Crystal record: Cs2AgF3 (Immm)

Cs2AgF3 was modelled from Na2AgF3 (Immm) by replacing Na by Cs.

How was it computed?
The geometry is from r2SCAN (our DFT code, 500 eV cutoff) under symmetry constraints. Single-point runs followed with the hybrid HSE06 (VASP). Values from PBEsol (our DFT code) follow a separate relaxation.

Computing times, on virtual CPUs of a shared AMD EPYC server
Method | k-points | One run
r2SCAN (our DFT code) | 8×8×8 | 60 s on 1 CPU
PBEsol (our DFT code) | 8×8×8 | 34 s on 1 CPU
r2SCAN+SOC (our DFT code) | 8×8×8 | 52 s on 2 CPUs
HSE06 (VASP) | 4×4×4 | not given
DD-r2SCANH (VASP) | 4×4×4 | not given
HSE06+BSE (VASP) | 6×6×6 | not given
One run is the wall time to compute the 6-atom cell from scratch, at fixed geometry with those k-points, plus any analysis of its bands, orbitals and charges, which differs between methods. One run of DD-r2SCANH (VASP) leaves out the run for its permittivity. The time of a method with +BSE in its name includes its semilocal bands and screening, but not the run whose gap it borrows.

A machine-learned potential finds that this structure, once disturbed, distorts and gains at least 66 meV per atom.

Where are the atoms?
data_Cs2AgF3
_symmetry_space_group_name_H-M 'Immm'
_symmetry_Int_Tables_number 71
_cell_length_a 3.898
_cell_length_b 5.764
_cell_length_c 11.888
_cell_angle_alpha 90
_cell_angle_beta 90
_cell_angle_gamma 90
loop_
_atom_site_label
_atom_site_fract_x
_atom_site_fract_y
_atom_site_fract_z
F1 0 0.5 0
F2 0.5 0 0.1264
Cs1 0 0 0.3305
Ag1 0 0 0

Cs has 6 F at 2.80 to 3.11 Å; Ag has 6 F at 2.46 to 2.88 Å.

What is known of its stability?
At 0 K, r2SCAN finds it unstable, with imaginary vibration at the zone centre (down to 97i cm⁻¹).

What does the calculation predict?
Property | Method and value
Band gap (eV) | r2SCAN gives 2.78, HSE06 gives 4.13, PBEsol gives 2.12
Formation energy (eV/atom) | r2SCAN gives −2.231, PBEsol gives −2.006
Volume per atom (Å³) | r2SCAN gives 22.26, PBEsol gives 21.66
Harmonic-mean electron mass (m_e) | r2SCAN gives 0.534, PBEsol gives 0.504
Long-wavelength refractive index | r2SCAN gives 1.62, PBEsol gives 1.69
Highest TO phonon at Γ (cm⁻¹) | r2SCAN gives 236, PBEsol gives 233

In r2SCAN the gap is direct; the valence edge is mainly Ag d and F p. The hybrid DD-r2SCANH in the program VASP disagrees on the band gap, giving 6.50 eV. Excitons were added by the Bethe-Salpeter equation (HSE06+BSE, in VASP), on r2SCAN bands moved rigidly to the gap of HSE06. In tests, such excitons' binding energies lay 10 to 90% above those of published calculations. The ions are held still. In a polar crystal their screening weakens the real binding, at times severalfold if it is well under 1 eV. In HSE06+BSE, the lowest direct exciton's binding energy is 2.07 eV. The binding energy counts from the smallest direct gap, and that exciton is dark or weak.